Relaxed structures: EuTl3

Films of EuTl3 with (111) faces were cut to different thicknesses. Each has the bulk's composition, and bare surfaces. The in-plane lattice was held at the bulk's, and all atoms relaxed.

EuTl3 (Pm-3m), spin-polarized, relaxed in PBEsol (VASP):
{"group": "Pm-3m", "cell": {"a": 4.759}, "sites": [["Eu", "1a", 0, 0, 0], ["Tl", "3c", 0, 0.5, 0.5]]}

EuTl3 (Pm-3m), spin-polarized, relaxed in r2SCAN (VASP):
{"group": "Pm-3m", "cell": {"a": 4.841}, "sites": [["Eu", "1a", 0, 0, 0], ["Tl", "3c", 0, 0.5, 0.5]]}

The (111) surface of EuTl3 (Pm-3m), 8.2 Å film, spin-polarized, relaxed in PBEsol (VASP):
12
Lattice="6.7299 0 0 -3.3649 5.8283 0 0 0 18.495" pbc="T T F"
Tl 0 1.889 6.476
Eu 3.365 1.943 6.5
Tl -1.729 4.884 6.476
Tl 1.729 4.884 6.476
Tl 1.682 0.971 9.247
Tl 5.047 0.971 9.247
Eu 0 3.886 9.247
Tl 3.365 3.886 9.247
Eu 0 0 11.995
Tl 3.365 0.054 12.019
Tl 1.729 2.887 12.019
Tl 5.001 2.887 12.019

The (111) surface of EuTl3 (Pm-3m), 8.2 Å film, spin-polarized, relaxed in r2SCAN (VASP):
12
Lattice="6.843 0 0 -3.4215 5.9262 0 0 0 18.495" pbc="T T F"
Tl 0 1.909 6.437
Tl -1.768 4.972 6.437
Tl 1.768 4.972 6.437
Eu 3.422 1.975 6.465
Tl 1.711 0.988 9.247
Tl 5.132 0.988 9.247
Eu 0 3.951 9.247
Tl 3.421 3.951 9.247
Eu 0 0 12.03
Tl 3.422 0.066 12.058
Tl 1.768 2.93 12.058
Tl 5.075 2.93 12.058
